Trigonal Fe2AsBr from first principles

The starting structure is that of MnSe (F-43m), with Mn replaced by Fe and Se replaced by equal parts of As and Br in one ordered arrangement.

Method
We optimised the atoms and lattice with plane-wave PBEsol in VASP, keeping the symmetry. We then ran SCAN (VASP) on the result. For comparison we relaxed it with the machine-learned potential MACE-MPA-0.

Computing times, on virtual CPUs of a shared Intel Xeon server
Method | k-points | One run
PBEsol (VASP) | 13×13×13 | 2.9 min on 2 CPUs
SCAN (VASP) | 13×13×13 | 7.7 min on 2 CPUs
MACE-MPA-0 | n/a | under 1 s on 1 CPU
One run is the wall time to compute the 4-atom cell from scratch, at fixed geometry with those k-points, plus any analysis of its bands, orbitals and charges, which differs between methods.

A machine-learned potential finds that this structure, once disturbed, distorts and gains at least 261 meV per atom. The formation energy's elemental references include the Br2 molecule. Bulk Fe2AsBr was computed with parallel spins. At its relaxed geometry under PBEsol, the lower of two antiparallel starts ends about 30 meV per magnetic atom lower, so the moment, gap and stability given are not the ground state's.

Structure
{"space_group": "R3m (No. 160, hexagonal axes)", "abc_angstrom": [3.12, 3.12, 23.546], "angles": [90, 90, 120], "sites": [["Fe", "3a", 0, 0, 0.9907], ["Fe", "3a", 0, 0, 0.485], ["As", "3a", 0, 0, 0.3849], ["Br", "3a", 0, 0, 0.8895]]}

Properties
Formation energy (eV/atom): PBEsol gives 0.230, MACE-MPA-0 gives 0.220
Spin moment per atom (μB): PBEsol gives 1.04, SCAN gives 1.30
Volume per atom (Å³): PBEsol gives 16.55, MACE-MPA-0 gives 18.89
Bulk modulus (GPa): MACE-MPA-0 gives 46

It has no band gap in PBEsol, and the states at the Fermi level are mainly Fe d.

Stability
At 0 K, MACE-MPA-0 finds it unstable, with imaginary vibration in a supercell of 64 atoms (down to 124i cm⁻¹). In PBEsol it is unstable against its elements.